Magnetic moments of Eu2FeAlF9 (P21)

The starting structure is that of Ba2CuAlF9 (P21), with Ba replaced by Eu, and Cu replaced by Fe.

VASP relaxed the atoms and the lattice in PBE+U, with PBE PAW potentials (F, Al, Fe_pv, Eu), a 520 eV cutoff, Gaussian smearing of 0.05 eV, U = 5.3 eV on Fe d, U = 6 eV on Eu f and 4×3×3 k-points along the computed cell's own vectors. The spins are collinear and spin–orbit coupling is left out, so no moment has an orbital part. An atom's moment is the part within a sphere round it, so the atoms' moments needn't add up to the cell's. In a test, such moments on V to Ni lay typically 0.2 to 0.4 μB from measured ordered moments. In a test, a search of spin orders like the one below ended with antiparallel spins for three in four known antiferromagnets, and with parallel ones for seven in eight ferromagnets.

Computing times, on virtual CPUs of a shared Intel Xeon server
Method | k-points | Work | Runs | Total CPU time
PBE+U (VASP) | 4×3×3 | 1 cell of 26 atoms, relaxed | 7 | 63 h
A total includes any relaxation, mostly from another method's geometry, and further runs for band edges, spin states, other properties or references, whose cells and meshes can differ.

The PBE+U formation energy is against the pure elements, each relaxed by the same method but with no U on Fe. It includes the fitted corrections of Wang et al. (2021) that the Materials Project uses: −0.462 eV for each F and −2.256 eV for each Fe. In a test on known compounds, such values lay typically 0.05 eV per atom from measured enthalpies, and over 0.18 in one case of ten. It doesn't show whether the crystal is stable against other compounds.

The crystal is monoclinic (P21). Its 26-atom cell in fractional coordinates:
a, b, c = 5.714, 7.488, 8.637 Å; α, β, γ = 90°, 92.42°, 90°
F 0.0598 0.8801 0.1684
F 0.9402 0.3801 0.8316
F 0.9751 0.2282 0.2936
F 0.0249 0.7282 0.7064
F 0.5671 0.7918 0.1865
F 0.4329 0.2918 0.8135
F 0.5339 0.1662 0.2873
F 0.4661 0.6662 0.7127
F 0.1569 0.521 0.0764
F 0.8431 0.021 0.9236
F 0.7558 0.3006 0.5332
F 0.2442 0.8006 0.4668
F 0.9078 0.5592 0.3704
F 0.0922 0.0592 0.6296
F 0.6684 0.4281 0.125
F 0.3316 0.9281 0.875
F 0.4534 0.4835 0.3836
F 0.5466 0.9835 0.6164
Al 0.7152 0.3655 0.322
Al 0.2848 0.8655 0.678
Fe 0.2635 0.6716 0.2488
Fe 0.7365 0.1716 0.7512
Eu 0.788 0.6816 0.9535
Eu 0.212 0.1816 0.0465
Eu 0.1874 0.4227 0.6099
Eu 0.8126 0.9227 0.3901

Spin moments in μB, in the same order of atoms:
PBE+U: −0.03 −0.03 −0.01 −0.01 −0.04 −0.04 −0.01 −0.01 −0.05 −0.05 −0.02 −0.02 −0.01 −0.01 0.00 0.00 −0.02 −0.02 0.00 0.00 −3.77 −3.77 6.74 6.74 6.74 6.74

Net spin moment of the 26-atom cell: PBE+U gives 20.00 μB
Formation energy: PBE+U gives −3.689 eV/atom
Volume: PBE+U gives 14.20 Å³ per atom

In PBE+U the state given has antiparallel spins that don't cancel, and a gap at the computed k-points. Its spins started with sizes of 5 μB on Fe and 7 μB on Eu. The crystal was first relaxed from a start with parallel spins, and two other patterns of signs were then tried at that geometry. The lower lay 1 meV per atom of Eu or Fe below the first state, so it was relaxed in its turn and is the one given. The first had parallel spins, with a net moment of 36.00 μB for this cell. So small a difference leaves the true order open. The relaxation kept the symmetry of the atoms and their starting spins. Any distortions of under 0.02 Å were then averaged out.